Crystal record: Na2CdSiSe2Te2 (C2)

This crystal was derived from Ag2CdSiSe2Te2 (C2) by replacing Ag by Na.

Structure relaxed by PBEsol in our DFT code. Also run on that structure: the hybrid HSE06 (VASP). Relaxed separately: the machine-learned potential SevenNet-0+D3(BJ).

Computing times, on virtual CPUs of a shared AMD EPYC server
Method | k-points | One run
PBEsol (our DFT code) | 5×5×5 | 64 s on 1 CPU
SCAN+rVV10 (VASP) | 5×5×5 | not given
r2SCAN (our DFT code) | 5×5×5 | 52 s on 1 CPU
HSE06 (VASP) | 3×3×3 | not given
SevenNet-0+D3(BJ) | n/a | under 1 s on 1 CPU
One run is the wall time to compute the 8-atom cell from scratch, at fixed geometry with those k-points, plus any analysis of its bands, orbitals and charges, which differs between methods.

An atom moved by 0.8 Å as the cell relaxed, so its bonds may not be those that it was built with. The cell's proportions changed by 39% as it relaxed. Spin-orbit coupling is left out of the properties listed below, though the crystal holds Te.

Property | PBEsol | HSE06 | SevenNet-0+D3(BJ)
Band gap (eV) | 0.95 | 1.91 | n/a
Formation energy (eV/atom) | −0.580 | n/a | −0.620
Volume per atom (Å³) | 27.35 | n/a | 27.01
Mean static permittivity | 14.0 | n/a | n/a
Bulk modulus (GPa) | 27 | n/a | 24

In PBEsol the gap is indirect; the valence edge is mainly Te p and Se p. The hybrid HISS+SOC in our DFT code has no result, as it relaxes the crystal to another structure.

At 0 K, PBEsol finds no imaginary vibration at the zone centre, though r2SCAN in our DFT code finds almost no stiffness against one strain.

The crystal is monoclinic (C2). Its primitive cell in JSON:
{"lattice_angstrom": [[6.7666, -2.6323, 0.8389], [6.7666, 2.6323, 0.8389], [-1.9783, 0.0, 5.8967]], "species": ["Si", "Se", "Se", "Na", "Na", "Cd", "Te", "Te"], "fractional": [[0.9165, 0.0835, 0.5], [0.8228, 0.3936, 0.321], [0.6064, 0.1772, 0.679], [0.3931, 0.0726, 0.287], [0.9274, 0.6069, 0.713], [0.4423, 0.5577, 0.0], [0.2905, 0.9624, 0.7743], [0.0376, 0.7095, 0.2257]]}